ScVFe4 (P-3m1)

The starting structure is that of HfTaFe4 (P-3m1), with Ta replaced by V, and Hf replaced by Sc.

VASP relaxed the atoms and the lattice in PBE, with PBE PAW potentials (Sc_sv, V_pv, Fe_pv), a 520 eV cutoff, Gaussian smearing of 0.1 eV and 7×7×4 k-points along the computed cell's own vectors. The spins are collinear and spin–orbit coupling is left out, so no moment has an orbital part. An atom's moment is the part within a sphere round it, so the atoms' moments needn't add up to the cell's. In a test, such moments on V to Ni lay typically 0.2 to 0.4 μB from measured ordered moments. In a test, a search of spin orders like the one below ended with antiparallel spins for three in four known antiferromagnets, and with parallel ones for seven in eight ferromagnets.

Computing times, on virtual CPUs of a shared Intel Xeon server
Method | k-points | Work | Runs | Total CPU time
PBE (VASP) | 7×7×4 | 1 cell of 12 atoms, relaxed | 7 | 25 h
A total includes any relaxation, mostly from another method's geometry, and further runs for band edges, spin states, other properties or references, whose cells and meshes can differ.

The PBE formation energy is against the pure elements, each relaxed by the same method, and has no fitted corrections. In a test on known compounds, such values lay typically 0.05 eV per atom from measured enthalpies, and over 0.18 in one case of ten. It doesn't show whether the crystal is stable against other compounds.

The crystal is trigonal (P-3m1). Its 12-atom cell in fractional coordinates:
a, b, c = 4.786, 4.786, 7.827 Å; α, β, γ = 90°, 90°, 120°
Sc 0.6667 0.3333 0.4303
Sc 0.3333 0.6667 0.5697
V 0.3333 0.6667 0.9441
V 0.6667 0.3333 0.0559
Fe 0 0 0.5
Fe 0 0 0
Fe 0.6614 0.8307 0.2383
Fe 0.1693 0.8307 0.2383
Fe 0.1693 0.3386 0.2383
Fe 0.3386 0.1693 0.7617
Fe 0.8307 0.1693 0.7617
Fe 0.8307 0.6614 0.7617

Spin moments in μB, in the same order of atoms:
PBE: −0.31 −0.31 −1.32 −1.32 1.80 0.95 1.60 1.60 1.60 1.60 1.60 1.60

Net spin moment of the 12-atom cell: PBE gives 8.17 μB
Formation energy: PBE gives −0.140 eV/atom
Volume: PBE gives 12.94 Å³ per atom

In PBE the state given has antiparallel spins that don't cancel, and no gap or one of under 0.1 eV. Its spins started with sizes of 2.5 μB on V and 3 μB on Fe. The crystal was first relaxed from a start with parallel spins, and two other patterns of signs were then tried at that geometry. The first state is the one given. The nearest other had antiparallel spins that cancel, and lay 22 meV per atom of Fe or V above it. An order that wasn't tried may lie lower. The relaxation kept the symmetry of the atoms and their starting spins. Any distortions of under 0.02 Å were then averaged out.